Relaxed structures: CaSe

In CaSe, one Ca atom in 16 was replaced by Cu, Pb or Bi. All runs used one cell of 32 atoms, in which the atoms and the lattice relaxed.

Cu substituting for Ca in CaSe (Fm-3m), 1 in 16, relaxed in r2SCAN (VASP):
{"group": "R3m", "cell": {"a": 16.728, "c": 10.367}, "sites": [["Ca", "9b", 0.0845, 0.169, 0.6666], ["Ca", "9b", 0.1644, 0.0822, 0.3328], ["Ca", "9b", 0.167, 0.3339, 0.3357], ["Ca", "18c", 0.0018, 0.2485, 0.0077], ["Cu", "3a", 0, 0, 0.8795], ["Se", "3a", 0, 0, 0.5042], ["Se", "9b", 0.0004, 0.5002, 0.5038], ["Se", "9b", 0.0854, 0.1708, 0.1753], ["Se", "9b", 0.1624, 0.0812, 0.8377], ["Se", "18c", 0.0014, 0.2517, 0.5047]]}

Cu substituting for Ca in CaSe (Fm-3m), 1 in 16, relaxed in PBEsol (GPAW):
{"group": "R3m", "cell": {"a": 16.535, "c": 10.259}, "sites": [["Ca", "9b", 0.0844, 0.1687, 0.6674], ["Ca", "9b", 0.1646, 0.0823, 0.3335], ["Ca", "9b", 0.1669, 0.3338, 0.3356], ["Ca", "18c", 0.0017, 0.2486, 0.0077], ["Cu", "3a", 0, 0, 0.8768], ["Se", "3a", 0, 0, 0.5045], ["Se", "9b", 0.0005, 0.5002, 0.504], ["Se", "9b", 0.085, 0.1699, 0.1748], ["Se", "9b", 0.1636, 0.0818, 0.8376], ["Se", "18c", 0.0014, 0.2517, 0.5046]]}

Cu substituting for Ca in CaSe (Fm-3m), 1 in 16, relaxed in LDA (CP2K):
{"group": "R3m", "cell": {"a": 16.364, "c": 10.133}, "sites": [["Ca", "9b", 0.0841, 0.1681, 0.6681], ["Ca", "9b", 0.1645, 0.0823, 0.3332], ["Ca", "9b", 0.1669, 0.3338, 0.3356], ["Ca", "18c", 0.0015, 0.2485, 0.0073], ["Cu", "3a", 0, 0, 0.8828], ["Se", "3a", 0, 0, 0.5041], ["Se", "9b", 0.0005, 0.5002, 0.504], ["Se", "9b", 0.0846, 0.1691, 0.1735], ["Se", "9b", 0.1641, 0.082, 0.8379], ["Se", "18c", 0.0012, 0.2514, 0.5045]]}

Pb substituting for Ca in CaSe (Fm-3m), 1 in 16, relaxed in r2SCAN (VASP):
{"group": "Im-3m", "cell": {"a": 11.926}, "sites": [["Ca", "6b", 0, 0, 0.5], ["Ca", "24h", 0, 0.2505, 0.2505], ["Pb", "2a", 0, 0, 0], ["Se", "8c", 0.25, 0.25, 0.25], ["Se", "12d", 0, 0.25, 0.5], ["Se", "12e", 0, 0, 0.2548]]}

Pb substituting for Ca in CaSe (Fm-3m), 1 in 16, relaxed in PBEsol (GPAW):
{"group": "Im-3m", "cell": {"a": 11.793}, "sites": [["Ca", "6b", 0, 0, 0.5], ["Ca", "24h", 0, 0.2505, 0.2505], ["Pb", "2a", 0, 0, 0], ["Se", "8c", 0.25, 0.25, 0.25], ["Se", "12d", 0, 0.25, 0.5], ["Se", "12e", 0, 0, 0.2548]]}

Pb substituting for Ca in CaSe (Fm-3m), 1 in 16, relaxed in LDA (CP2K):
{"group": "Im-3m", "cell": {"a": 11.666}, "sites": [["Ca", "6b", 0, 0, 0.5], ["Ca", "24h", 0, 0.2503, 0.2503], ["Pb", "2a", 0, 0, 0], ["Se", "8c", 0.25, 0.25, 0.25], ["Se", "12d", 0, 0.25, 0.5], ["Se", "12e", 0, 0, 0.2543]]}

Bi substituting for Ca in CaSe (Fm-3m), 1 in 16, spin-polarized, relaxed in r2SCAN (VASP):
{"group": "Im-3m", "cell": {"a": 11.922}, "sites": [["Bi", "2a", 0, 0, 0], ["Ca", "6b", 0, 0, 0.5], ["Ca", "24h", 0, 0.2508, 0.2508], ["Se", "8c", 0.25, 0.25, 0.25], ["Se", "12d", 0, 0.25, 0.5], ["Se", "12e", 0, 0, 0.2542]]}

Bi substituting for Ca in CaSe (Fm-3m), 1 in 16, spin-polarized, relaxed in PBEsol (GPAW) (doubtful):
{"group": "Im-3m", "cell": {"a": 11.749}, "sites": [["Bi", "2a", 0, 0, 0], ["Ca", "6b", 0, 0, 0.5], ["Ca", "24h", 0, 0.2515, 0.2515], ["Se", "8c", 0.25, 0.25, 0.25], ["Se", "12d", 0, 0.25, 0.5], ["Se", "12e", 0, 0, 0.2482]]}

Bi substituting for Ca in CaSe (Fm-3m), 1 in 16, spin-polarized, relaxed in LDA (CP2K) (doubtful):
{"group": "Im-3m", "cell": {"a": 11.635}, "sites": [["Bi", "2a", 0, 0, 0], ["Ca", "6b", 0, 0, 0.5], ["Ca", "24h", 0, 0.2514, 0.2514], ["Se", "8c", 0.25, 0.25, 0.25], ["Se", "12d", 0, 0.25, 0.5], ["Se", "12e", 0, 0, 0.2495]]}
